Ag2GeCdCl6 (R3)

Ag2GeCdCl6 was modelled from Na2PbCdCl6 (R3) by replacing Na by Ag, then replacing Pb by Ge.

HSE06: hybrid DFT (our DFT code), gave the structure
G0W0@r2SCAN: many-body GW (VASP), at the HSE06 geometry
r2SCAN: meta-GGA DFT (our DFT code), relaxed for itself

Computing times, on virtual CPUs of a shared AMD EPYC server
Method | k-points | One run
HSE06 (our DFT code) | 5×5×5 | 70 s on 4 CPUs
r2SCAN (our DFT code) | 5×5×5 | 67 s on 1 CPU
SCAN (GPAW) | 5×5×5 | not given
MS1 (VASP) | 5×5×5 | not given
DD-r2SCANH (VASP) | 3×3×3 | not given
G0W0@r2SCAN (VASP) | 2×2×2 | not given
evGW0@r2SCAN (VASP) | 2×2×2 | not given
G0W0+BSE (VASP) | 5×5×5 | not given
One run is the wall time to compute the 10-atom cell from scratch, at fixed geometry with those k-points, plus any analysis of its bands, orbitals and charges, which differs between methods. One run of DD-r2SCANH (VASP) leaves out the run for its permittivity. The time of a method with +BSE in its name includes its semilocal bands and screening, but not the run whose gap it borrows.

The G0W0@r2SCAN gap is rough, as its basis and k-mesh aren't fully converged.

The crystal is trigonal (R3). Its primitive cell in extended XYZ format, in Å:
10
Lattice="-1.977 -6.0945 -3.4243 3.954 -6.0945 0 -1.977 -6.0945 3.4243" pbc="T T T"
Ag 0 -0.166 0
Ag 0 -9.467 0
Cl 1.752 -7.235 1.17
Cl 0.138 -7.235 -2.102
Cl -1.889 -7.235 0.932
Cl 2.13 -10.306 -1.301
Cl -2.192 -10.306 -1.194
Cl 0.062 -10.306 2.496
Cd 0 -5.549 0
Ge 0 -14.649 0

Cd has 6 Cl at 2.61 to 2.70 Å; Ag has 6 Cl at 2.63 to 3.07 Å; Ge has 6 Cl at 2.62 to 2.76 Å.

At 0 K, HSE06 finds no imaginary vibration at the zone centre.

Property | HSE06 | G0W0@r2SCAN | r2SCAN
Band gap (eV) | 3.62 | 4.20 | 2.86
Formation energy (eV/atom) | −0.829 | n/a | −0.901
Volume per atom (Å³) | 24.76 | n/a | 24.28
Harmonic-mean electron mass (m_e) | n/a | n/a | 0.852
Harmonic-mean hole mass (m_e) | n/a | n/a | 1.53

In HSE06 the gap is indirect. The self-consistent evGW0@r2SCAN in the program VASP gives a band gap of 4.45 eV. Excitons were added by the Bethe-Salpeter equation (G0W0+BSE, in VASP), on r2SCAN bands moved rigidly to the gap of G0W0@r2SCAN. In tests, such excitons' binding energies lay 10 to 90% above those of published calculations. The ions are held still. In a polar crystal their screening weakens the real binding, at times severalfold if it is well under 1 eV. The equation's k-mesh and limited bands can put its refractive index 5% off, or 10% near the absorption edge. Too narrow a borrowed gap puts the excitons too low by as much, and an index too high. In G0W0+BSE, the lowest direct exciton's binding energy is 0.51 eV, the lowest bright exciton's energy is 3.86 eV and the mean refractive index at 589 nm is 2.13. The binding energy counts from the smallest direct gap, and that exciton is bright.